Relaxed structures: YInN2

The Y and In atoms of YInN2 were arranged in different patterns on the sites that they share. All patterns used one cell of 12 atoms with 6 of these sites, and the atoms and the lattice relaxed.

YInN2 (started in C2/m), R-3m order, relaxed in PBEsol (VASP):
{"group": "R-3m", "cell": {"a": 3.407, "c": 15.964}, "sites": [["In", "3b", 0, 0, 0.5], ["N", "6c", 0, 0, 0.2497], ["Y", "3a", 0, 0, 0]]}
